Orthorhombic Ti5SiCN3 from first principles

Ti5SiCN3 was modelled from Ti5C2N3 (Immm; itself made from TiN by substitution) by replacing 50% of the C by Si in an ordered pattern.

How was it computed?
Structure relaxed by PBEsol in a DFT program. Relaxed separately: the hybrid HSE06 and the machine-learned potential PET-MAD-S 1.6.

Computing times, on virtual CPUs of a shared AMD EPYC server
Method | k-points | One run
PBEsol | 11×11×11 | 2 min on 1 CPU
r2SCAN | 11×11×11 | 1.9 min on 1 CPU
HSE06 | 10×10×10 | 84 s on 12 CPUs
PET-MAD-S 1.6 | n/a | under 1 s on 1 CPU
One run is the wall time to compute the 10-atom cell from scratch, at fixed geometry with those k-points, plus any analysis of its bands, orbitals and charges, which differs between methods.

The formation energy's elemental references include diamond-cubic C. HSE06 tends to make a metal's bands too wide and its moments too large, so a GGA is often nearer to measurement. The density of states is a broadened average over interpolated bands, and can be 20% or more from the value at the Fermi level itself.

What does the calculation predict?
Method | Formation energy (eV/atom) | Volume per atom (Å³) | Bulk modulus (GPa) | Density of states within 0.4 eV of E_F (states/eV per atom)
PBEsol | −1.220 | 10.68 | 221 | 0.42
HSE06 | −1.163 | 10.75 | n/a | 0.34
PET-MAD-S 1.6 | −1.314 | 10.93 | 212 | n/a

It has no band gap in PBEsol, and the states at the Fermi level are mainly Ti d. It has none in HSE06 either. The tight-binding model GFN1-xTB has no result, as it relaxes the crystal to another structure.

What is known of its stability?
At 0 K, PBEsol finds no imaginary vibration at the zone centre, though r2SCAN in a DFT program finds it unstable against strain.

Where are the atoms?
data_Ti5SiCN3
_symmetry_space_group_name_H-M 'Imm2'
_symmetry_Int_Tables_number 44
_cell_length_a 3.009
_cell_length_b 4.484
_cell_length_c 15.826
_cell_angle_alpha 90
_cell_angle_beta 90
_cell_angle_gamma 90
loop_
_atom_site_label
_atom_site_fract_x
_atom_site_fract_y
_atom_site_fract_z
Si1 0.5 0 0.2996
C1 0 0.5 0.1973
N1 0.5 0 0.0925
N2 0 0.5 0.0062
N3 0 0.5 0.4063
Ti1 0 0 0.6023
Ti2 0 0 0.9979
Ti3 0 0 0.4203
Ti4 0 0 0.7987
Ti5 0 0 0.1788